Relaxed structures: InGaAsSb

In InGaAsSb, a fraction x of the As atoms was replaced by P. Every composition used one cell of 8 atoms with 2 of these sites, and the atoms and the lattice relaxed.

InGaAsSb (Cm), relaxed in PBEsol:
{"group": "Cm", "cell": {"a": 15.988, "b": 4.295, "c": 7.461, "beta": 117.54}, "sites": [["As", "2a", 0.4383, 0.5, 0.2622], ["As", "2a", 0.4396, 0, 0.7838], ["Ga", "2a", 0.2625, 0.5, 0.0981], ["Ga", "2a", 0.491, 0, 0.1549], ["In", "2a", 0.2554, 0, 0.5869], ["In", "2a", 0.4978, 0.5, 0.6656], ["Sb", "2a", 0.18, 0.5, 0.3316], ["Sb", "2a", 0.1954, 0, 0.8769]]}

InGaAsSb (Cm), relaxed in r2SCAN:
{"group": "Cm", "cell": {"a": 16.058, "b": 4.312, "c": 7.491, "beta": 117.52}, "sites": [["As", "2a", 0.4375, 0.5, 0.2612], ["As", "2a", 0.4397, 0, 0.7843], ["Ga", "2a", 0.2618, 0.5, 0.0972], ["Ga", "2a", 0.4915, 0, 0.1552], ["In", "2a", 0.2557, 0, 0.5874], ["In", "2a", 0.4978, 0.5, 0.6656], ["Sb", "2a", 0.1804, 0.5, 0.3326], ["Sb", "2a", 0.1954, 0, 0.8765]]}

In2Ga2AsPSb2 (Cm), relaxed in r2SCAN:
{"group": "Cm", "cell": {"a": 15.909, "b": 4.271, "c": 7.429, "beta": 117.4}, "sites": [["As", "2a", 0.4399, 0, 0.7846], ["Ga", "2a", 0.266, 0.5, 0.1015], ["Ga", "2a", 0.4889, 0, 0.1584], ["In", "2a", 0.2556, 0, 0.5866], ["In", "2a", 0.4972, 0.5, 0.6589], ["P", "2a", 0.4371, 0.5, 0.2614], ["Sb", "2a", 0.179, 0.5, 0.3303], ["Sb", "2a", 0.1963, 0, 0.8784]]}

InGaPSb (Cm), relaxed in PBEsol:
{"group": "Cm", "cell": {"a": 15.731, "b": 4.212, "c": 7.322, "beta": 117.47}, "sites": [["Ga", "2a", 0.2668, 0.5, 0.102], ["Ga", "2a", 0.4871, 0, 0.1513], ["In", "2a", 0.2596, 0, 0.5908], ["In", "2a", 0.4943, 0.5, 0.6627], ["P", "2a", 0.4382, 0.5, 0.2617], ["P", "2a", 0.4403, 0, 0.7857], ["Sb", "2a", 0.179, 0.5, 0.3297], ["Sb", "2a", 0.1947, 0, 0.8761]]}

InGaPSb (Cm), relaxed in r2SCAN:
{"group": "Cm", "cell": {"a": 15.802, "b": 4.234, "c": 7.356, "beta": 117.45}, "sites": [["Ga", "2a", 0.2659, 0.5, 0.1008], ["Ga", "2a", 0.4881, 0, 0.1516], ["In", "2a", 0.2596, 0, 0.5912], ["In", "2a", 0.4945, 0.5, 0.6628], ["P", "2a", 0.4372, 0.5, 0.2603], ["P", "2a", 0.4402, 0, 0.7859], ["Sb", "2a", 0.1797, 0.5, 0.3314], ["Sb", "2a", 0.1947, 0, 0.876]]}
